Trigonal In2BiS from first principles

This crystal was derived from In2BiTe (R-3m) by replacing Te by S.

r2SCAN: meta-GGA DFT (VASP), gave the structure
HSEsol: hybrid DFT (VASP), at the r2SCAN geometry
PBEsol: plane-wave DFT (VASP), relaxed for itself
rMS-RPBEl: meta-GGA DFT (VASP), relaxed for itself

Computing times, on virtual CPUs of a shared Intel Xeon server
Method | k-points | One run
r2SCAN (VASP) | 9×9×9 | 3.5 min on 1 CPU
PBEsol (VASP) | 9×9×9 | 73 s on 1 CPU
r2SCAN+D4 (VASP) | 9×9×9 | 2.4 min on 2 CPUs
rMS-RPBEl (VASP) | 9×9×9 | 2.6 min on 2 CPUs
HSEsol (VASP) | 8×8×8 | 7.2 min on 16 CPUs
One run is the wall time to compute the 4-atom cell from scratch, at fixed geometry with those k-points, plus any analysis of its bands, orbitals and charges, which differs between methods. HSEsol (VASP) takes its exact exchange from every second k-point along each axis.

r2SCAN: This metal's shear constants change too much with the k-mesh or smearing to give. The formation energy's elemental references include the S8 molecule. The Fermi velocity is from interpolated bands, which at times puts it 10 to 20% too low. HSEsol tends to make a metal's bands too wide and its moments too large, so a GGA is often nearer to measurement. HSEsol is HSE06's screened hybrid on PBEsol in place of PBE. rMS-RPBEl is a regularised meta-GGA “made simple”, meant for molecules on metals. The density of states is a broadened average over interpolated bands, and can be 20% or more from the value at the Fermi level itself.

The crystal is trigonal (R-3m). Its primitive cell in POSCAR format:
In2BiS
1.0
-2.0763 3.5963 0
2.0763 3.5963 0
-2.0763 -1.1988 -7.0902
In S Bi
2 1 1
Direct
0.2421 0.5158 0.2737
0.7579 0.4842 0.7263
0.5 0 0.5
0 0 0

Property | Method and value
Formation energy (eV/atom) | r2SCAN gives −0.198, PBEsol gives −0.146, rMS-RPBEl gives −0.057
Volume per atom (Å³) | r2SCAN gives 26.47, PBEsol gives 25.77, rMS-RPBEl gives 26.76
Bulk modulus (GPa) | r2SCAN gives 54, PBEsol gives 55
Density of states at E_F (states/eV per atom) | r2SCAN gives 0.41, HSEsol gives 0.35, PBEsol gives 0.53, rMS-RPBEl gives 0.53
Highest phonon at Γ (cm⁻¹) | PBEsol gives 128
Mean Fermi velocity (10⁵ m/s) | r2SCAN gives 8.3, HSEsol gives 9.9, PBEsol gives 7.4, rMS-RPBEl gives 7.4

It has no band gap in r2SCAN, and the states at the Fermi level are mainly Bi p, In s and In p. It has none in HSEsol either. The machine-learned potential MACE-MPA-0 has no result, as it relaxes the crystal to another structure.